Relaxed structures: Co2AuCu3Sn6

Films of Co2AuCu3Sn6 with (11-20) faces were cut to different thicknesses. Each has the bulk's composition, and bare surfaces. The in-plane lattice was held at the bulk's, and all atoms relaxed.

Co2AuCu3Sn6 (P312), relaxed in r2SCAN:
{"group": "P312", "cell": {"a": 7.071, "c": 5.152}, "sites": [["Au", "1b", 0, 0, 0.5], ["Co", "1a", 0, 0, 0], ["Co", "1e", "2/3", "1/3", 0], ["Cu", "1c", "1/3", "2/3", 0], ["Cu", "1d", "1/3", "2/3", 0.5], ["Cu", "1f", "2/3", "1/3", 0.5], ["Sn", "6l", 0.3404, 0.0095, 0.7763]]}

The (11-20) surface of Co2AuCu3Sn6 (P312), 3.5 Å film, relaxed in r2SCAN:
12
Lattice="5.1524 0 0 0 12.2477 0 0 0 15.461" pbc="T T F"
Sn 4.476 8.179 5.989
Sn 3.877 4.344 7.031
Sn 3.863 11.913 7.035
Cu 0 1.994 7.731
Cu 2.576 2.009 7.731
Co 0 6.483 7.731
Au 2.576 6.961 7.731
Cu 2.576 9.588 7.731
Co 0 9.829 7.731
Sn 1.276 4.344 8.43
Sn 1.29 11.913 8.426
Sn 0.676 8.179 9.472

The (11-20) surface of Co2AuCu3Sn6 (P312), 3.5 Å film, relaxed in PBEsol:
12
Lattice="5.1155 0 0 0 12.1835 0 0 0 15.461" pbc="T T F"
Sn 4.459 8.138 6.028
Sn 3.842 4.308 7.012
Sn 3.828 11.871 7.016
Cu 0 1.988 7.731
Cu 2.558 2.004 7.731
Co 0 6.402 7.731
Au 2.558 6.9 7.731
Cu 2.558 9.53 7.731
Co 0 9.827 7.731
Sn 1.273 4.308 8.449
Sn 1.288 11.871 8.445
Sn 0.656 8.138 9.433

The (11-20) surface of Co2AuCu3Sn6 (P312), 7.0 Å film, relaxed in r2SCAN:
24
Lattice="5.1524 0 0 0 12.2477 0 0 0 18.9783" pbc="T T F"
Sn 3.931 4.245 6.687
Sn 3.823 12.038 6.831
Sn 4.193 8.217 6.902
Cu 5.133 2.007 7.405
Cu 2.627 2.038 7.584
Au 2.45 6.277 7.819
Cu 2.507 10.083 8.03
Co 5.015 6.112 8.062
Co 4.997 10.23 8.133
Sn 1.228 0.036 8.609
Sn 1.225 3.99 8.581
Sn 1.078 8.213 9.07
Sn 4.075 2.089 9.908
Sn 3.924 6.16 10.369
Sn 3.928 10.114 10.397
Co 0.155 4.106 10.845
Cu 2.645 3.959 10.949
Co 0.138 12.236 10.916
Au 2.702 0.153 11.159
Cu 2.525 8.162 11.395
Cu 0.019 8.131 11.573
Sn 0.959 2.094 12.077
Sn 1.329 5.914 12.148
Sn 1.221 10.369 12.292

The (11-20) surface of Co2AuCu3Sn6 (P312), 7.0 Å film, relaxed in PBEsol:
24
Lattice="5.1155 0 0 0 12.1835 0 0 0 18.9783" pbc="T T F"
Sn 3.943 4.269 6.712
Sn 3.855 11.929 6.848
Sn 4.265 8.171 7.001
Cu 0.036 1.996 7.269
Cu 2.642 2.022 7.44
Au 2.442 6.289 7.843
Cu 2.501 10.002 8.059
Co 5.01 6.048 8.173
Co 5.008 10.198 8.244
Sn 1.288 3.931 8.545
Sn 1.29 0.073 8.575
Sn 1.098 8.172 9.225
Sn 4.017 2.08 9.754
Sn 3.825 6.165 10.404
Sn 3.827 10.023 10.433
Co 0.108 4.106 10.734
Co 0.105 12.14 10.805
Cu 2.614 3.911 10.92
Au 2.673 0.197 11.135
Cu 2.473 8.113 11.538
Cu 5.079 8.088 11.71
Sn 0.851 2.079 11.977
Sn 1.26 5.838 12.13
Sn 1.172 10.361 12.266

The (11-20) surface of Co2AuCu3Sn6 (P312), 10.6 Å film, relaxed in r2SCAN:
36
Lattice="5.1524 0 0 0 12.2477 0 0 0 22.4956" pbc="T T F"
Sn 3.963 4.116 6.657
Sn 4.047 8.192 6.672
Sn 3.773 12.176 6.773
Cu 5.124 2.025 7.74
Au 2.444 6.163 7.662
Cu 2.559 2.061 7.83
Co 5.054 6.107 7.779
Cu 2.486 10.133 7.785
Co 5.033 10.23 7.771
Sn 1.103 8.217 8.831
Sn 1.15 12.191 8.797
Sn 1.158 4.084 8.899
Sn 3.99 10.208 10.04
Sn 4.01 2.105 10.149
Sn 3.978 6.077 10.069
Co 0 0.001 11.248
Au 2.576 0.012 11.248
Co 0 4.112 11.248
Cu 2.576 4.107 11.248
Cu 0 8.15 11.248
Cu 2.576 8.157 11.248
Sn 1.142 2.105 12.346
Sn 1.174 6.077 12.427
Sn 1.162 10.208 12.456
Sn 3.995 4.084 13.597
Sn 4.049 8.217 13.665
Sn 4.003 12.191 13.699
Cu 2.594 2.061 14.666
Co 0.099 6.107 14.716
Cu 2.666 10.133 14.711
Co 0.12 10.23 14.725
Cu 0.029 2.025 14.756
Au 2.708 6.163 14.833
Sn 1.38 12.176 15.723
Sn 1.19 4.116 15.839
Sn 1.105 8.192 15.823

The (11-20) surface of Co2AuCu3Sn6 (P312), 10.6 Å film, relaxed in PBEsol:
36
Lattice="5.1155 0 0 0 12.1835 0 0 0 22.4956" pbc="T T F"
Sn 3.963 4.084 6.696
Sn 4.049 8.151 6.716
Sn 3.784 12.116 6.812
Au 2.436 6.131 7.627
Cu 0.018 2.014 7.743
Cu 2.559 2.051 7.827
Co 5.038 6.078 7.8
Cu 2.484 10.081 7.769
Co 5.04 10.173 7.783
Sn 1.172 12.126 8.83
Sn 1.186 4.07 8.93
Sn 1.144 8.169 8.872
Sn 3.953 10.152 10.036
Sn 3.984 2.097 10.133
Sn 3.927 6.045 10.068
Au 2.558 0.021 11.248
Co 0 4.096 11.248
Cu 2.558 4.079 11.248
Cu 0 8.102 11.248
Cu 2.558 8.115 11.248
Co 0 12.18 11.248
Sn 1.131 2.097 12.363
Sn 1.188 6.045 12.428
Sn 1.163 10.152 12.46
Sn 3.929 4.07 13.566
Sn 3.972 8.169 13.623
Sn 3.944 12.126 13.666
Cu 2.557 2.051 14.669
Co 0.078 6.078 14.696
Cu 2.632 10.081 14.726
Co 0.076 10.173 14.713
Cu 5.098 2.014 14.753
Au 2.679 6.131 14.868
Sn 1.332 12.116 15.684
Sn 1.153 4.084 15.8
Sn 1.067 8.151 15.779
